Relaxed structures: KNa4CuO2Se

In KNa4CuO2Se, one Se atom in 4 was replaced by Cl or Sb. All runs used one cell of 36 atoms, in which the atoms and the lattice relaxed.

KNa4CuO2Se (P4/mmm), relaxed in BEEF-vdW (VASP):
{"group": "P4/mmm", "cell": {"a": 4.693, "c": 8.939}, "sites": [["Cu", "1b", 0, 0, 0.5], ["K", "1a", 0, 0, 0], ["Na", "4i", 0, 0.5, 0.2546], ["O", "2g", 0, 0, 0.2957], ["Se", "1c", 0.5, 0.5, 0]]}

KNa4CuO2Se (P4/mmm), relaxed in LDA+U (SIESTA):
{"group": "P4/mmm", "cell": {"a": 4.534, "c": 8.596}, "sites": [["Cu", "1b", 0, 0, 0.5], ["K", "1a", 0, 0, 0], ["Na", "4i", 0, 0.5, 0.2519], ["O", "2g", 0, 0, 0.2928], ["Se", "1c", 0.5, 0.5, 0]]}

Sb substituting for Se in KNa4CuO2Se (P4/mmm), 1 in 4, spin-polarized, relaxed in r2SCAN (VASP):
{"group": "I4/mmm", "cell": {"a": 9.314, "c": 17.573}, "sites": [["Cu", "8f", 0.25, 0.25, 0.25], ["K", "8h", 0.2437, 0.2437, 0], ["Na", "16n", 0, 0.2489, 0.1276], ["Na", "16n", 0, 0.2525, 0.3696], ["O", "16m", 0.2471, 0.2471, 0.1483], ["Sb", "2b", 0, 0, 0.5], ["Se", "2a", 0, 0, 0], ["Se", "4c", 0, 0.5, 0]]}

Sb substituting for Se in KNa4CuO2Se (P4/mmm), 1 in 4, spin-polarized, relaxed in PBEsol (GPAW):
{"group": "I4/mmm", "cell": {"a": 9.32, "c": 17.517}, "sites": [["Cu", "8f", 0.25, 0.25, 0.25], ["K", "8h", 0.2439, 0.2439, 0], ["Na", "16n", 0, 0.2495, 0.1278], ["Na", "16n", 0, 0.2517, 0.37], ["O", "16m", 0.2472, 0.2472, 0.1476], ["Sb", "2b", 0, 0, 0.5], ["Se", "2a", 0, 0, 0], ["Se", "4c", 0, 0.5, 0]]}

Sb substituting for Se in KNa4CuO2Se (P4/mmm), 1 in 4, spin-polarized, relaxed in BEEF-vdW (VASP):
{"group": "I4/mmm", "cell": {"a": 9.462, "c": 17.974}, "sites": [["Cu", "8f", 0.25, 0.25, 0.25], ["K", "8h", 0.2428, 0.2428, 0.5], ["Na", "16n", 0, 0.2498, 0.3712], ["Na", "16n", 0, 0.2512, 0.1295], ["O", "16m", 0.2474, 0.2474, 0.3515], ["Sb", "2a", 0, 0, 0], ["Se", "2b", 0, 0, 0.5], ["Se", "4c", 0, 0.5, 0]]}

Sb substituting for Se in KNa4CuO2Se (P4/mmm), 1 in 4, spin-polarized, relaxed in LDA+U (SIESTA) (doubtful):
{"group": "I4/mmm", "cell": {"a": 9.134, "c": 17.302}, "sites": [["Cu", "8f", 0.25, 0.25, 0.25], ["K", "8h", 0.2437, 0.2437, 0], ["Na", "16n", 0, 0.2492, 0.1273], ["Na", "16n", 0, 0.2515, 0.3702], ["O", "16m", 0.2475, 0.2475, 0.1471], ["Sb", "2b", 0, 0, 0.5], ["Se", "2a", 0, 0, 0], ["Se", "4c", 0, 0.5, 0]]}
